SrRu2TiO6 (P4/mmm)

SrRu2TiO6 was modelled from SrFe2TiO6 (P4/mmm; itself made from LaAlO3 by substitution) by replacing Fe by Ru.

Method
VASP relaxed the cell in r2SCAN, with PBE PAW potentials (O, Ti_sv, Sr_sv, Ru_pv), a 520 eV cutoff, Gaussian smearing of 0.1 eV. That geometry also served for LAK (VASP). A copy was also relaxed with PBEsol (GPAW) and the machine-learned potential CHGNet 0.3.0.

Computing times, on virtual CPUs of a shared Intel Xeon server
Method | k-points | One run
r2SCAN (VASP) | 9×9×5 | not given
r2SCAN (GPAW) | 9×9×5 | 11 min on 8 CPUs
PBEsol (GPAW) | 9×9×5 | 4.2 min on 8 CPUs
LAK (VASP) | 9×9×5 | not given
CHGNet 0.3.0 | n/a | under 1 s on 1 CPU
One run is the wall time to compute the 10-atom cell from scratch, at fixed geometry with those k-points, plus any analysis of its bands, orbitals and charges, which differs between methods.

A machine-learned potential finds that this structure, once disturbed, distorts and gains at least 390 meV per atom. Under r2SCAN, the cell relaxed in another spin state than its last run found. The relaxed state has a net moment of 2.5 μB per cell, against 4.0, and lies 0.256 eV per cell higher. The last r2SCAN run on this cell left a force of 0.10 eV/Å and a stress of 2.0 GPa, so it isn't at rest in the electronic state that this run found. r2SCAN tends to overstate a metal's moments. r2SCAN often misses the gap of magnetic compounds like this one. The density of states is a broadened average over interpolated bands, and can be 20% or more from the value at the Fermi level itself. The spins were started parallel, and another order may lie lower.

Structure
The crystal is tetragonal (P4/mmm). Its primitive cell in extended XYZ format, in Å:
10
Lattice="3.8768 0 0 0 3.8768 0 0 0 7.7358" pbc="T T T"
O 1.938 0 5.455
O 0 1.938 5.455
O 0 0 0
O 1.938 0 2.281
O 0 1.938 2.281
O 0 0 3.868
Ti 1.938 1.938 3.868
Ru 0 0 5.756
Ru 0 0 1.979
Sr 1.938 1.938 0

Properties
Property | Method and value
Formation energy (eV/atom) | r2SCAN gives −1.619
Spin moment per atom (μB) | r2SCAN gives 0.40, PBEsol gives 0.12, LAK gives 0.32
Volume per atom (Å³) | r2SCAN gives 11.63, CHGNet 0.3.0 gives 11.75
Density of states at E_F (states/eV per atom) | r2SCAN gives 0.50, PBEsol gives 0.81, LAK gives 0.55

It has no band gap in r2SCAN, and the states at the Fermi level are mainly Ru d and Ti d.

Stability
At 0 K, CHGNet 0.3.0 finds it unstable against strain.